Relaxed structures: GeO2

In GeO2, one Ge atom in 8 was replaced by B, V or Bi. All runs used one cell of 24 atoms, in which the atoms and the lattice relaxed.

GeO2 (Pbcn), relaxed in vdW-DF2 (VASP):
{"group": "Pbcn", "cell": {"a": 4.445, "b": 5.521, "c": 4.938}, "sites": [["Ge", "4c", 0, 0.1592, 0.25], ["O", "8d", 0.2323, 0.112, 0.5782]]}

B substituting for Ge in GeO2 (Pbcn), 1 in 8, spin-polarized, relaxed in r2SCAN (our DFT code):
24
Lattice="-4.3518 -0.0131 -4.7889 4.2195 -0.0087 -4.6674 4.2825 -5.3641 0.0473" pbc="T T T"
Ge 2.154 -3.678 -8.232
Ge -0.206 -0.835 -8.24
O 3.132 -4.883 -7.483
O 2.983 -2.1 -7.531
O 1.085 -3.384 -6.71
O 0.882 -0.765 -6.701
Ge 2.083 -1.942 -5.912
B 4.551 -3.505 -5.176
O -1.188 -3.359 -5.172
O -1.025 -0.724 -5.233
O 3.134 -3.342 -5.079
O 3.198 -0.673 -5.101
O 0.977 -4.856 -4.369
O 5.124 -4.58 -4.364
O 5.23 -2.216 -4.401
O 1.092 -2.132 -4.338
Ge -0.085 -0.822 -3.681
Ge 2.014 -3.592 -3.488
O 3.161 -4.818 -2.729
O 3.083 -2.177 -2.74
O 0.927 -0.626 -2.086
O 1.019 -3.25 -1.821
Ge 4.257 -4.588 -1.178
Ge 2.151 -1.818 -1.22

B substituting for Ge in GeO2 (Pbcn), 1 in 8, spin-polarized, relaxed in PBEsol (our DFT code):
24
Lattice="-4.3537 -0.0272 -4.7864 4.2499 -0.0172 -4.6908 4.2954 -5.3832 0.0216" pbc="T T T"
Ge 2.175 -3.717 -8.268
Ge -0.149 -0.881 -8.234
O 3.043 -2.152 -7.562
O 3.171 -4.93 -7.499
O 0.941 -0.774 -6.752
O 1.11 -3.415 -6.742
Ge 2.1 -1.937 -5.955
B 4.577 -3.519 -5.205
O -1.175 -3.38 -5.183
O -1.099 -0.699 -5.21
O 3.153 -3.36 -5.111
O 3.245 -0.683 -5.113
O 0.976 -4.877 -4.384
O 5.15 -4.623 -4.417
O 5.256 -2.27 -4.431
O 1.105 -2.144 -4.37
Ge -0.082 -0.836 -3.706
Ge 2.035 -3.606 -3.516
O 3.187 -4.841 -2.755
O 3.106 -2.2 -2.751
O 0.952 -0.622 -2.105
O 1.019 -3.258 -1.838
Ge 4.273 -4.606 -1.207
Ge 2.161 -1.838 -1.231

B substituting for Ge in GeO2 (Pbcn), 1 in 8, spin-polarized, relaxed in vdW-DF2 (VASP):
24
Lattice="-4.4649 -0.0712 -4.9782 4.3019 0.0084 -4.8272 4.3335 -5.5429 0.0394" pbc="T T T"
Ge 2.09 -3.786 -8.569
Ge -0.205 -0.919 -8.514
O 3.115 -5.063 -7.796
O 3.088 -2.218 -7.769
O 1.054 -3.523 -6.976
O 0.856 -0.79 -6.921
O 5.265 -3.422 -6.686
Ge 2.111 -1.961 -6.156
B 4.51 -3.94 -5.58
O -1.268 -3.502 -5.377
O -1.11 -0.755 -5.417
O 3.211 -3.487 -5.298
O 3.271 -0.68 -5.267
O 5.163 -4.769 -4.605
O 0.946 -5.006 -4.537
O 1.105 -2.225 -4.528
O 5.445 -2.129 -4.414
Ge -0.118 -0.895 -3.809
Ge 2.049 -3.722 -3.646
O 3.192 -4.99 -2.831
O 3.089 -2.254 -2.809
O 0.954 -0.644 -2.165
Ge 4.325 -4.727 -1.22
Ge 2.14 -1.894 -1.21

V substituting for Ge in GeO2 (Pbcn), 1 in 8, spin-polarized, relaxed in r2SCAN (our DFT code):
24
Lattice="-4.3232 0 -4.7941 4.3287 0 -4.7991 4.326 -5.326 -0.0025" pbc="T T T"
Ge 2.168 -3.5 -8.395
Ge 0.001 -0.839 -8.403
O 3.323 -4.715 -7.608
O 3.173 -2.064 -7.569
O 1.163 -3.268 -6.809
O 1.005 -0.614 -6.827
V 4.329 -4.471 -5.998
Ge 2.149 -1.82 -6.003
O -1.156 -3.268 -5.182
O 3.132 -3.279 -5.172
O -0.998 -0.614 -5.165
O 3.323 -0.612 -5.19
O 1.002 -4.721 -4.414
O 5.336 -4.715 -4.388
O 5.486 -2.064 -4.427
O 1.154 -2.05 -4.414
Ge 2.165 -3.489 -3.599
Ge 0.005 -0.839 -3.589
O 3.328 -4.721 -2.783
O 3.176 -2.05 -2.784
O 1.199 -3.279 -2.026
O 1.007 -0.612 -2.008
Ge 4.327 -4.488 -1.202
Ge 2.181 -1.82 -1.195

V substituting for Ge in GeO2 (Pbcn), 1 in 8, spin-polarized, relaxed in PBEsol (our DFT code):
24
Lattice="-4.3354 0 -4.8087 4.338 0 -4.811 4.3367 -5.3466 -0.0011" pbc="T T T"
Ge 2.171 -3.522 -8.418
Ge 0.004 -0.846 -8.423
O 3.333 -4.741 -7.61
O 3.181 -2.08 -7.588
O 1.159 -3.274 -6.833
O 1.006 -0.605 -6.842
V 4.338 -4.485 -6.013
Ge 2.153 -1.823 -6.02
O -1.156 -3.274 -5.192
O 3.144 -3.29 -5.193
O -1.003 -0.605 -5.183
O 3.327 -0.605 -5.196
O 1.008 -4.745 -4.428
O 5.343 -4.741 -4.417
O 1.152 -2.065 -4.428
O 5.495 -2.08 -4.439
Ge 2.169 -3.502 -3.608
Ge -0.001 -0.846 -3.602
O 3.331 -4.745 -2.788
O 3.187 -2.065 -2.788
O 1.195 -3.29 -2.023
O 1.012 -0.605 -2.02
Ge 4.337 -4.504 -1.204
Ge 2.185 -1.823 -1.196

V substituting for Ge in GeO2 (Pbcn), 1 in 8, spin-polarized, relaxed in vdW-DF2 (VASP):
24
Lattice="-4.4575 0 -4.9621 4.4549 0 -4.9598 4.4562 -5.5187 0.0012" pbc="T T T"
Ge 2.226 -3.643 -8.681
Ge -0.003 -0.878 -8.686
O 3.425 -4.884 -7.841
O 3.263 -2.144 -7.824
O 1.024 -0.621 -7.054
O 1.188 -3.377 -7.048
V 4.455 -4.627 -6.2
Ge 2.209 -1.876 -6.211
O -1.192 -3.377 -5.354
O 3.231 -3.408 -5.355
O 3.415 -0.625 -5.355
O -1.027 -0.621 -5.349
O 1.031 -4.898 -4.568
O 5.484 -4.884 -4.559
O 1.187 -2.133 -4.568
O 5.646 -2.144 -4.576
Ge 2.227 -3.621 -3.72
Ge 0 -0.878 -3.716
O 3.423 -4.898 -2.872
O 3.267 -2.133 -2.872
O 1.223 -3.408 -2.085
O 1.039 -0.625 -2.086
Ge 4.456 -4.643 -1.239
Ge 2.245 -1.876 -1.229

Bi substituting for Ge in GeO2 (Pbcn), 1 in 8, spin-polarized, relaxed in r2SCAN (our DFT code):
24
Lattice="-4.3577 0 -4.8335 4.4977 0 -4.9596 4.4277 -5.4294 -0.0631" pbc="T T T"
Ge 0.12 -0.905 -8.662
Ge 2.336 -3.553 -8.6
O 3.444 -4.889 -7.971
O 3.36 -2.17 -7.718
O 1.18 -0.702 -7.094
O 1.324 -3.365 -6.949
Bi 4.515 -4.469 -6.184
Ge 2.222 -1.852 -6.141
O 3.484 -0.627 -5.404
O -1.149 -3.365 -5.293
O 3.176 -3.159 -5.195
O -1.005 -0.702 -5.148
O 5.671 -2.17 -4.65
O 1.071 -4.8 -4.513
O 1.192 -2.051 -4.526
O 5.587 -4.889 -4.396
Ge 2.266 -3.528 -3.704
Ge 0.055 -0.905 -3.579
O 3.461 -4.8 -2.895
O 3.341 -2.051 -2.882
O 1.357 -3.159 -2.213
O 1.048 -0.627 -2.004
Ge 4.445 -4.563 -1.287
Ge 2.31 -1.852 -1.267

Bi substituting for Ge in GeO2 (Pbcn), 1 in 8, spin-polarized, relaxed in PBEsol (our DFT code):
24
Lattice="-4.3723 0 -4.8506 4.5133 0 -4.9776 4.4428 -5.449 -0.0635" pbc="T T T"
Ge 0.118 -0.912 -8.695
Ge 2.345 -3.566 -8.631
O 3.442 -4.917 -7.986
O 3.375 -2.185 -7.74
O 1.187 -0.693 -7.122
O 1.327 -3.37 -6.977
Bi 4.531 -4.487 -6.206
Ge 2.23 -1.856 -6.166
O 3.494 -0.622 -5.423
O -1.151 -3.37 -5.308
O 3.198 -3.164 -5.214
O -1.01 -0.693 -5.163
O 5.687 -2.185 -4.672
O 1.074 -4.822 -4.529
O 1.196 -2.068 -4.546
O 5.62 -4.917 -4.427
Ge 2.274 -3.541 -3.717
Ge 0.058 -0.912 -3.59
O 3.474 -4.822 -2.906
O 3.353 -2.068 -2.889
O 1.35 -3.164 -2.221
O 1.054 -0.622 -2.012
Ge 4.46 -4.576 -1.292
Ge 2.318 -1.856 -1.269

Bi substituting for Ge in GeO2 (Pbcn), 1 in 8, spin-polarized, relaxed in vdW-DF2 (VASP):
24
Lattice="-4.5031 0 -5.0102 4.642 0 -5.1358 4.5726 -5.6372 -0.0628" pbc="T T T"
Ge 0.12 -0.953 -8.979
Ge 2.408 -3.693 -8.909
O 3.539 -5.07 -8.234
O 3.466 -2.261 -7.987
O 1.214 -0.716 -7.344
O 1.358 -3.479 -7.203
Bi 4.659 -4.648 -6.404
Ge 2.289 -1.92 -6.364
O 3.592 -0.647 -5.588
O -1.184 -3.479 -5.479
O 3.278 -3.286 -5.385
O -1.04 -0.716 -5.339
O 5.853 -2.261 -4.821
O 1.101 -4.988 -4.677
O 1.229 -2.136 -4.688
O 5.78 -5.07 -4.574
Ge 2.338 -3.666 -3.836
Ge 0.054 -0.953 -3.704
O 3.576 -4.988 -2.995
O 3.448 -2.136 -2.985
O 1.399 -3.286 -2.287
O 1.084 -0.647 -2.084
Ge 4.59 -4.727 -1.331
Ge 2.388 -1.92 -1.309
